Relaxed structures: Sc9In3O2

In Sc9In3O2, one O atom in 4 was replaced by N, S or Br. All runs used one cell of 28 atoms, in which the atoms and the lattice relaxed.

Sc9In3O2 (P-3m1), relaxed in r2SCAN:
{"group": "P-3m1", "cell": {"a": 6.314, "c": 7.755}, "sites": [["In", "1a", 0, 0, 0], ["In", "2d", "1/3", "2/3", 0.6663], ["O", "2d", "1/3", "2/3", 0.1598], ["Sc", "3e", 0, 0.5, 0], ["Sc", "6i", 0.1681, 0.3363, 0.3313]]}

Sc9In3O2 (P-3m1), relaxed in PBEsol:
{"group": "P-3m1", "cell": {"a": 6.25, "c": 7.671}, "sites": [["In", "1a", 0, 0, 0], ["In", "2d", "1/3", "2/3", 0.6667], ["O", "2d", "1/3", "2/3", 0.1609], ["Sc", "3e", 0, 0.5, 0], ["Sc", "6i", 0.1684, 0.3367, 0.3313]]}

Sc9In3O2 (P-3m1), relaxed in HSE06:
{"group": "P-3m1", "cell": {"a": 6.309, "c": 7.779}, "sites": [["In", "1a", 0, 0, 0], ["In", "2d", "1/3", "2/3", 0.3326], ["O", "2d", "1/3", "2/3", 0.8415], ["Sc", "3e", 0, 0.5, 0], ["Sc", "6i", 0.1685, 0.337, 0.6686]]}

N substituting for O in Sc9In3O2 (P-3m1), 1 in 4, relaxed in r2SCAN:
28
Lattice="6.3196 0 0 -3.1598 5.4729 0 0 0 15.5218" pbc="T T T"
Sc -1.566 2.745 0.01
Sc 1.566 2.745 0.01
Sc 0 5.456 0.01
N 0 3.649 1.263
In 3.16 1.824 2.6
Sc 0 1.861 2.553
Sc -1.548 4.543 2.553
Sc 1.548 4.543 2.553
Sc 1.596 0.922 5.199
Sc 4.723 0.922 5.199
In 0 3.649 5.173
Sc 3.16 3.63 5.199
O 3.16 1.824 6.522
In 0 0 7.759
Sc 3.16 0 7.762
Sc -1.58 2.737 7.762
Sc 1.58 2.737 7.762
O 0 3.649 8.999
Sc 0 1.841 10.328
Sc -1.565 4.552 10.328
Sc 1.565 4.552 10.328
In 3.16 1.824 10.35
Sc 1.595 0.921 12.946
Sc 4.725 0.921 12.946
In 0 3.649 12.925
Sc 3.16 3.631 12.946
O 3.16 1.824 14.281
In 0 0 15.515

N substituting for O in Sc9In3O2 (P-3m1), 1 in 4, relaxed in PBEsol:
28
Lattice="6.2565 0 0 -3.1283 5.4183 0 0 0 15.3535" pbc="T T T"
Sc -1.552 2.716 0.009
Sc 1.552 2.716 0.009
Sc 0 5.404 0.009
N 0 3.612 1.257
Sc 0 1.842 2.527
Sc -1.533 4.497 2.527
Sc 1.533 4.497 2.527
In 3.128 1.806 2.569
Sc 1.583 0.914 5.142
Sc 4.674 0.914 5.142
In 0 3.612 5.12
Sc 3.128 3.591 5.142
O 3.128 1.806 6.443
In 0 0 7.676
Sc 3.128 0 7.678
Sc -1.564 2.709 7.678
Sc 1.564 2.709 7.678
O 0 3.612 8.91
Sc 0 1.825 10.217
In 3.128 1.806 10.234
Sc -1.547 4.506 10.217
Sc 1.547 4.506 10.217
Sc 1.581 0.913 12.805
Sc 4.676 0.913 12.805
In 0 3.612 12.789
Sc 3.128 3.593 12.805
O 3.128 1.806 14.117
In 0 0 15.347

N substituting for O in Sc9In3O2 (P-3m1), 1 in 4, relaxed in HSE06:
28
Lattice="6.316 0 0 -3.158 5.4698 0 0 0 15.5553" pbc="T T T"
Sc -1.565 2.743 0.014
Sc 1.565 2.743 0.014
Sc 0 5.453 0.014
N 0 3.647 1.268
In 3.158 1.823 2.601
Sc 0 1.863 2.555
Sc -1.545 4.538 2.555
Sc 1.545 4.538 2.555
Sc 1.599 0.923 5.209
Sc 4.717 0.923 5.209
In 0 3.647 5.187
Sc 3.158 3.623 5.209
O 3.158 1.823 6.543
In 0 0 7.774
Sc -1.578 2.735 7.776
Sc 1.578 2.735 7.776
Sc 0 5.469 7.776
O 0 3.647 9.008
Sc 0 1.845 10.351
In 3.158 1.823 10.365
Sc -1.56 4.547 10.351
Sc 1.56 4.547 10.351
Sc 1.596 0.922 12.976
Sc 4.72 0.922 12.976
In 0 3.647 12.962
Sc 3.158 3.627 12.976
O 3.158 1.823 14.321
In 0 0 15.549

S substituting for O in Sc9In3O2 (P-3m1), 1 in 4, relaxed in r2SCAN:
28
Lattice="6.3959 0 0 -3.1979 5.539 0 0 0 15.7198" pbc="T T T"
S 0 3.693 1.294
In 3.198 1.846 2.642
Sc 0 1.777 2.757
Sc -1.659 4.651 2.757
Sc 1.659 4.651 2.757
Sc 1.615 0.932 5.341
Sc 4.781 0.932 5.341
In 0 3.693 5.308
Sc 3.198 3.674 5.341
O 3.198 1.846 6.646
In 0 0 7.884
Sc 3.198 0 7.889
Sc -1.599 2.769 7.889
Sc 1.599 2.769 7.889
O 0 3.693 9.121
Sc 0 1.864 10.436
Sc -1.584 4.607 10.436
Sc 1.584 4.607 10.436
In 3.198 1.846 10.459
Sc 1.607 0.928 13.035
Sc 4.789 0.928 13.035
In 0 3.693 13.043
Sc 3.198 3.683 13.035
O 3.198 1.846 14.295
Sc 3.198 0.086 15.583
Sc 1.674 2.726 15.583
Sc 4.722 2.726 15.583
In 0 0 15.702

S substituting for O in Sc9In3O2 (P-3m1), 1 in 4, relaxed in PBEsol:
28
Lattice="6.3295 0 0 -3.1647 5.4815 0 0 0 15.5507" pbc="T T T"
S 0 3.654 1.283
In 3.165 1.827 2.604
Sc 0 1.758 2.73
Sc -1.643 4.603 2.73
Sc 1.643 4.603 2.73
Sc 1.601 0.925 5.285
Sc 4.728 0.925 5.285
Sc 3.165 3.633 5.285
In 0 3.654 5.252
O 3.165 1.827 6.571
In 0 0 7.8
Sc 3.165 0 7.804
Sc -1.583 2.741 7.804
Sc 1.583 2.741 7.804
O 0 3.654 9.03
Sc 0 1.847 10.323
In 3.165 1.827 10.346
Sc -1.565 4.558 10.323
Sc 1.565 4.558 10.323
Sc 1.591 0.918 12.892
Sc 4.739 0.918 12.892
Sc 3.165 3.645 12.892
In 0 3.654 12.907
O 3.165 1.827 14.132
Sc 3.165 0.086 15.413
Sc 1.656 2.698 15.413
Sc 4.673 2.698 15.413
In 0 0 15.541

S substituting for O in Sc9In3O2 (P-3m1), 1 in 4, relaxed in HSE06:
28
Lattice="6.3952 0 0 -3.1976 5.5384 0 0 0 15.735" pbc="T T T"
S 0 3.692 1.288
In 3.198 1.846 2.639
Sc 0 1.788 2.755
Sc -1.649 4.644 2.755
Sc 1.649 4.644 2.755
Sc 1.615 0.933 5.343
Sc 4.78 0.933 5.343
In 0 3.692 5.32
Sc 3.198 3.673 5.343
O 3.198 1.846 6.65
In 0 0 7.888
Sc 3.198 0.001 7.899
Sc 1.6 2.769 7.899
Sc 4.795 2.769 7.899
O 0 3.692 9.128
Sc 0 1.864 10.445
Sc -1.584 4.607 10.445
Sc 1.584 4.607 10.445
In 3.198 1.846 10.466
Sc 1.612 0.931 13.05
Sc 4.783 0.931 13.05
In 0 3.692 13.063
Sc 3.198 3.677 13.05
O 3.198 1.846 14.319
Sc 3.198 0.084 15.604
Sc 1.671 2.727 15.604
Sc 4.724 2.727 15.604
In 0 0 15.71

Br substituting for O in Sc9In3O2 (P-3m1), 1 in 4, relaxed in r2SCAN:
28
Lattice="6.414 0 0 -3.207 5.5547 0 0 0 15.8722" pbc="T T T"
Br 0 3.703 1.303
In 3.207 1.852 2.681
Sc 0 1.742 2.889
Sc -1.698 4.684 2.889
Sc 1.698 4.684 2.889
Sc 1.617 0.934 5.434
Sc 4.797 0.934 5.434
In 0 3.703 5.402
Sc 3.207 3.687 5.434
O 3.207 1.852 6.739
In 0 0 7.979
Sc 3.207 0 7.982
Sc -1.604 2.777 7.982
Sc 1.604 2.777 7.982
O 0 3.703 9.213
Sc 0 1.869 10.525
In 3.207 1.852 10.546
Sc -1.588 4.62 10.525
Sc 1.588 4.62 10.525
Sc 1.607 0.928 13.119
Sc 4.807 0.928 13.119
In 0 3.703 13.142
Sc 3.207 3.699 13.119
O 3.207 1.852 14.336
Sc 3.207 0.134 15.639
Sc 1.72 2.71 15.639
Sc 4.695 2.71 15.639
In 0 0 15.848

Br substituting for O in Sc9In3O2 (P-3m1), 1 in 4, relaxed in PBEsol:
28
Lattice="6.3463 0 0 -3.1731 5.496 0 0 0 15.7011" pbc="T T T"
Br 0 3.664 1.294
In 3.173 1.832 2.64
Sc 0 1.724 2.859
Sc -1.68 4.634 2.859
Sc 1.68 4.634 2.859
In 0 3.664 5.346
Sc 1.603 0.926 5.377
Sc 4.743 0.926 5.377
Sc 3.173 3.645 5.377
O 3.173 1.832 6.662
In 0 0 7.893
Sc 3.173 0 7.896
Sc -1.587 2.748 7.896
Sc 1.587 2.748 7.896
O 0 3.664 9.121
In 3.173 1.832 10.433
Sc 0 1.851 10.411
Sc -1.57 4.57 10.411
Sc 1.57 4.57 10.411
Sc 1.591 0.919 12.976
Sc 4.755 0.919 12.976
In 0 3.664 13.001
Sc 3.173 3.659 12.976
O 3.173 1.832 14.177
Sc 3.173 0.128 15.467
Sc 1.698 2.684 15.467
Sc 4.649 2.684 15.467
In 0 0 15.692

Br substituting for O in Sc9In3O2 (P-3m1), 1 in 4, relaxed in HSE06:
28
Lattice="6.4157 0 0 -3.2078 5.5561 0 0 0 15.8812" pbc="T T T"
Br 0 3.704 1.292
In 3.208 1.852 2.672
Sc 0 1.756 2.882
Sc -1.688 4.678 2.882
Sc 1.688 4.678 2.882
Sc 1.618 0.934 5.432
Sc 4.797 0.934 5.432
In 0 3.704 5.412
Sc 3.208 3.687 5.432
O 3.208 1.852 6.741
In 0 0 7.981
Sc 3.208 0.002 7.989
Sc 1.606 2.777 7.989
Sc 4.81 2.777 7.989
O 0 3.704 9.214
Sc 0 1.871 10.533
In 3.208 1.852 10.547
Sc -1.588 4.621 10.533
Sc 1.588 4.621 10.533
Sc 1.613 0.931 13.133
Sc 4.803 0.931 13.133
Sc 3.208 3.693 13.133
In 0 3.704 13.159
O 3.208 1.852 14.349
Sc 3.208 0.137 15.658
Sc 1.723 2.709 15.658
Sc 4.693 2.709 15.658
In 0 0 15.851
